Magnetic moments of CoNi4B2Si (I4/mcm)

The starting structure is that of Fe4CoB2Si (I4/mcm), with Fe replaced by Ni.

VASP relaxed the atoms and the lattice in PBE, with PBE PAW potentials (B, Si, Co, Ni_pv), a 520 eV cutoff, Gaussian smearing of 0.1 eV and 7×7×7 k-points along the computed cell's own vectors. The spins are collinear and spin–orbit coupling is left out, so no moment has an orbital part. An atom's moment is the part within a sphere round it, so the atoms' moments needn't add up to the cell's.

Computing times, on virtual CPUs of a shared Intel Xeon server
Method | k-points | Work | Runs | Total CPU time
PBE (VASP) | 7×7×7 | 1 cell of 16 atoms, relaxed | 5 | 4.2 h
A total includes any relaxation, mostly from another method's geometry, and further runs for band edges, spin states, other properties or references, whose cells and meshes can differ.

The PBE formation energy is against the pure elements, each relaxed by the same method, and has no fitted corrections. In a test on known compounds, such values lay typically 0.05 eV per atom from measured enthalpies, and over 0.18 in one case of ten. It doesn't show whether the crystal is stable against other compounds.

The crystal is tetragonal, I4/mcm (No. 140), with a = 5.488 Å, c = 10.055 Å. These and the sites are of the conventional cell, and the computed one has 16 atoms.

Element | Site | Position | Spin moment in PBE (μB)
B | 8h | 0.1259, 0.3741, 0 | 0.00
Si | 4a | 0, 0, 1/4 | 0.00
Co | 4c | 0, 0, 0 | 0.00
Ni | 16l | 0.3322, 0.1678, 0.1383 | 0.00

Property | Method and value
Net spin moment of the 16-atom cell | PBE gives 0.00 μB
Formation energy | PBE gives −0.336 eV/atom
Volume | PBE gives 9.47 Å³ per atom

In PBE the state given has no atom with a moment of 0.1 μB or more, and no gap or one of under 0.1 eV. Its spins started with sizes of 2.5 μB on Co and 1.5 μB on Ni. The crystal was first relaxed from a start with parallel spins, and two other patterns of signs were then tried at that geometry. Both ended with much the same moments as the first. An order that wasn't tried may lie lower. The relaxation kept the symmetry of the atoms and their starting spins. Any distortions of under 0.02 Å were then averaged out.